Relaxed structures: MnSnS4

Shear strain was applied to MnSnS4 between [010] and [001]. The strain is the decrease of the right angle between them, in hundredths of a radian. Indices refer to the conventional cell of the ordered crystal (P2/m). On the hexagonal axes of the simpler crystal in which Mn and Sn aren't told apart, [001] is of the type <10-10> and [010] is of the type <11-20>. Only the atoms relaxed in the strained cells.

MnSnS4 (P2/m), spin-polarized, relaxed in r2SCAN+rVV10:
{"group": "P2/m", "cell": {"a": 5.723, "b": 3.534, "c": 6.131, "beta": 90.27}, "sites": [["Mn", "1a", 0, 0, 0], ["S", "2m", 0.2477, 0, 0.3145], ["S", "2n", 0.2321, 0.5, 0.8557], ["Sn", "1f", 0, 0.5, 0.5]]}

MnSnS4 (P2/m), +1.5% shear strain between [010] and [001], spin-polarized, relaxed in r2SCAN+rVV10:
{"group": "P-1", "cell": {"a": 3.534, "b": 5.723, "c": 6.131, "alpha": 89.72, "beta": 89.14, "gamma": 89.99}, "sites": [["Mn", "1a", 0, 0, 0], ["S", "2i", 0.0004, 0.7522, 0.3145], ["S", "2i", 0.498, 0.2321, 0.1443], ["Sn", "1f", 0.5, 0, 0.5]]}

MnSnS4 (P2/m), +1.5% shear strain between [010] and [001], spin-polarized, relaxed in rVV10:
{"group": "P-1", "cell": {"a": 3.587, "b": 5.511, "c": 6.282, "alpha": 89.62, "beta": 89.14, "gamma": 89.99}, "sites": [["Mn", "1a", 0, 0, 0], ["S", "2i", 0.0002, 0.7417, 0.3074], ["S", "2i", 0.4981, 0.2394, 0.1416], ["Sn", "1f", 0.5, 0, 0.5]]}

MnSnS4 (P2/m), +3% shear strain between [010] and [001], spin-polarized, relaxed in r2SCAN+rVV10:
{"group": "P-1", "cell": {"a": 3.534, "b": 5.723, "c": 6.131, "alpha": 89.72, "beta": 88.28, "gamma": 89.99}, "sites": [["Mn", "1a", 0, 0, 0], ["S", "2i", 0.0008, 0.7522, 0.3144], ["S", "2i", 0.496, 0.2321, 0.1443], ["Sn", "1f", 0.5, 0, 0.5]]}

MnSnS4 (P2/m), +3% shear strain between [010] and [001], spin-polarized, relaxed in rVV10:
{"group": "P-1", "cell": {"a": 3.588, "b": 5.511, "c": 6.282, "alpha": 89.62, "beta": 88.28, "gamma": 89.99}, "sites": [["Mn", "1a", 0, 0, 0], ["S", "2i", 0.0004, 0.7417, 0.3073], ["S", "2i", 0.4963, 0.2394, 0.1416], ["Sn", "1f", 0.5, 0, 0.5]]}

MnSnS4 (P2/m), +4.5% shear strain between [010] and [001], spin-polarized, relaxed in r2SCAN+rVV10:
{"group": "P-1", "cell": {"a": 3.535, "b": 5.723, "c": 6.132, "alpha": 89.72, "beta": 87.42, "gamma": 89.98}, "sites": [["Mn", "1a", 0, 0, 0], ["S", "2i", 0.0011, 0.7521, 0.3143], ["S", "2i", 0.494, 0.2321, 0.1444], ["Sn", "1f", 0.5, 0, 0.5]]}

MnSnS4 (P2/m), +4.5% shear strain between [010] and [001], spin-polarized, relaxed in rVV10:
{"group": "P-1", "cell": {"a": 3.588, "b": 5.511, "c": 6.283, "alpha": 89.62, "beta": 87.42, "gamma": 89.98}, "sites": [["Mn", "1a", 0, 0, 0], ["S", "2i", 0.0006, 0.7416, 0.3072], ["S", "2i", 0.4944, 0.2394, 0.1416], ["Sn", "1f", 0.5, 0, 0.5]]}
